C3H20N4Te10 (Fmm2)

This crystal was modelled from C3H20N4O10 (Fmm2) by replacing O by S, then replacing S by Te.

We optimised the atoms and lattice with plane-wave HSE06+D3 in VASP, keeping the symmetry. For comparison we relaxed it with r2SCAN+D3(BJ) (our DFT code).

Computing times, on virtual CPUs of a shared AMD EPYC server
Method | k-points | One run
HSE06+D3 (VASP) | 2×2×2 | not given
r2SCAN+D3(BJ) (our DFT code) | 4×4×4 | 2.5 min on 2 CPUs
MGGAC (VASP) | 4×4×4 | not given
r2SCAN+rVV10 (our DFT code) | 4×4×4 | 1.7 min on 2 CPUs
B1WC (VASP) | 2×2×2 | not given
One run is the wall time to compute the 37-atom cell from scratch, at fixed geometry with those k-points, plus any analysis of its bands, orbitals and charges, which differs between methods. Semilocal runs correct the energies, forces and stresses of HSE06+D3 (VASP) for a coarse k-mesh, and a single run's time leaves them out.

A machine-learned potential finds that this structure, once disturbed, distorts and gains at least 9 meV per atom. Spin-orbit coupling is left out of the properties listed below, though the crystal holds Te. The formation energy's elemental references include diamond-cubic C. HSE06+D3 (VASP): In tests on layered crystals, this functional mostly had a layer's own lattice within 1%, but put the layers 2 to 3% too far apart. The HSE06+D3 k-mesh is coarse, which can put its gap about 0.05 eV off.

Property | HSE06+D3 | r2SCAN+D3(BJ)
Band gap (eV) | 1.12 | 0.70
Formation energy (eV/atom) | n/a | 0.114
Volume per atom (Å³) | 19.52 | 18.68
Harmonic-mean electron mass (m_e) | 0.846 | 0.941

In HSE06+D3 the valence edge is mainly Te p; the conduction edge is mainly C p and Te p. The machine-learned potential PET-OMAD-S+D3(BJ) has no result, as it relaxes the crystal to another structure.

In r2SCAN+D3(BJ) it is unstable against its elements.

data_C3H20N4Te10
_symmetry_space_group_name_H-M 'Fmm2'
_symmetry_Int_Tables_number 42
_cell_length_a 8.866
_cell_length_b 22.229
_cell_length_c 14.657
_cell_angle_alpha 90
_cell_angle_beta 90
_cell_angle_gamma 90
loop_
_atom_site_label
_atom_site_fract_x
_atom_site_fract_y
_atom_site_fract_z
H1 0.1922 0.1372 0.3722
H2 0 0.4443 0.1336
H3 0 0.1581 0.0371
H4 0.3265 0.1498 0.2909
H5 0.3317 0.0874 0.3578
H6 0.1969 0.0953 0.2767
C1 0 0 0.0861
C2 0 0.2861 0.0673
N1 0.2627 0.1177 0.3245
Te1 0 0 0.9442
Te2 0 0.266 0.2033
Te3 0 0 0.7134
Te4 0 0.3709 0.0132
Te5 0 0.279 0.4671
Te6 0 0.0816 0.1506